Relaxed structures: ZrRhAs

Films of ZrRhAs with (010) faces were cut to different thicknesses. Each has the bulk's composition, and bare surfaces. Indices refer to the conventional cell of the ordered crystal (Pnma). The in-plane lattice was held at the bulk's, and all atoms relaxed.

The (010) surface of ZrRhAs (Pnma), 3.9 Å film, relaxed in r2SCAN:
12
Lattice="7.5829 0 0 0 6.6509 0 0 0 14.9516" pbc="T T F"
As 4.608 1.598 6.133
As 6.766 4.923 6.133
Rh 7.141 2.241 6.718
Rh 4.233 5.566 6.718
Zr 2.356 3.084 6.929
Zr 1.435 6.409 6.929
Zr 6.147 0.242 8.022
Zr 5.227 3.567 8.022
Rh 3.35 1.085 8.234
Rh 0.442 4.41 8.234
As 0.817 1.728 8.818
As 2.975 5.053 8.818

The (010) surface of ZrRhAs (Pnma), 3.9 Å film, relaxed in PBEsol:
12
Lattice="7.5377 0 0 0 6.5842 0 0 0 14.9516" pbc="T T F"
As 4.647 1.546 6.144
As 6.66 4.838 6.144
Rh 7.084 2.229 6.749
Rh 4.223 5.521 6.749
Zr 2.377 3.066 6.876
Zr 1.392 6.358 6.876
Zr 6.146 0.226 8.075
Zr 5.161 3.518 8.075
Rh 3.315 1.063 8.203
Rh 0.454 4.355 8.203
As 0.878 1.746 8.808
As 2.891 5.039 8.808

The (010) surface of ZrRhAs (Pnma), 5.9 Å film, relaxed in r2SCAN:
18
Lattice="7.5829 0 0 0 6.6509 0 0 0 16.9031" pbc="T T F"
As 4.801 1.612 6.343
As 6.573 4.937 6.343
Rh 7.246 2.478 6.555
Rh 4.129 5.804 6.555
Zr 2.505 3.036 6.708
Zr 1.287 6.361 6.708
Zr 6.026 0.103 8.452
Rh 3.169 1.072 8.452
As 0.735 1.689 8.452
Zr 5.348 3.428 8.452
Rh 0.622 4.398 8.452
As 3.057 5.015 8.452
Zr 2.505 3.036 10.195
Zr 1.287 6.361 10.195
Rh 7.246 2.478 10.348
Rh 4.129 5.804 10.348
As 4.801 1.612 10.56
As 6.573 4.937 10.56

The (010) surface of ZrRhAs (Pnma), 5.9 Å film, relaxed in PBEsol:
18
Lattice="7.5377 0 0 0 6.5842 0 0 0 16.9031" pbc="T T F"
As 4.775 1.588 6.344
As 6.532 4.88 6.344
Rh 7.176 2.443 6.568
Rh 4.13 5.735 6.568
Zr 2.488 3.013 6.704
Zr 1.281 6.305 6.704
Zr 6.014 0.114 8.452
Rh 3.195 1.059 8.452
As 0.765 1.685 8.452
Zr 5.293 3.406 8.452
Rh 0.574 4.351 8.452
As 3.004 4.977 8.452
Zr 2.488 3.013 10.199
Zr 1.281 6.305 10.199
Rh 7.176 2.443 10.335
Rh 4.13 5.735 10.335
As 4.775 1.588 10.559
As 6.532 4.88 10.559

The (010) surface of ZrRhAs (Pnma), 7.8 Å film, relaxed in r2SCAN:
24
Lattice="7.5829 0 0 0 6.6509 0 0 0 18.8547" pbc="T T F"
As 4.805 1.59 6.215
As 6.57 4.915 6.215
Rh 7.188 2.401 6.636
Rh 4.186 5.726 6.636
Zr 2.504 3.006 6.749
Zr 1.287 6.332 6.749
Zr 6.105 0.154 8.321
Rh 3.256 1.055 8.341
Zr 5.269 3.48 8.321
Rh 0.536 4.381 8.341
As 0.833 1.692 8.549
As 2.958 5.018 8.549
As 4.625 1.633 10.305
As 6.75 4.958 10.305
Rh 7.047 2.27 10.514
Zr 2.314 3.171 10.534
Rh 4.327 5.596 10.514
Zr 1.478 6.496 10.534
Zr 6.296 0.319 12.106
Zr 5.079 3.645 12.106
Rh 3.397 0.925 12.219
Rh 0.394 4.25 12.219
As 1.013 1.735 12.64
As 2.778 5.061 12.64

The (010) surface of ZrRhAs (Pnma), 7.8 Å film, relaxed in PBEsol:
24
Lattice="7.5377 0 0 0 6.5842 0 0 0 18.8547" pbc="T T F"
As 4.791 1.561 6.245
As 6.516 4.853 6.245
Rh 7.142 2.385 6.638
Rh 4.165 5.677 6.638
Zr 2.494 2.982 6.749
Zr 1.275 6.274 6.749
Zr 6.08 0.149 8.351
Rh 3.246 1.033 8.358
Zr 5.226 3.441 8.351
Rh 0.523 4.325 8.358
As 0.838 1.69 8.545
As 2.931 4.982 8.545
As 4.607 1.602 10.309
As 6.699 4.894 10.309
Rh 7.015 2.259 10.497
Zr 2.311 3.143 10.504
Rh 4.292 5.551 10.497
Zr 1.458 6.435 10.504
Zr 6.263 0.31 12.106
Zr 5.044 3.602 12.106
Rh 3.373 0.908 12.217
Rh 0.396 4.2 12.217
As 1.022 1.731 12.61
As 2.747 5.023 12.61
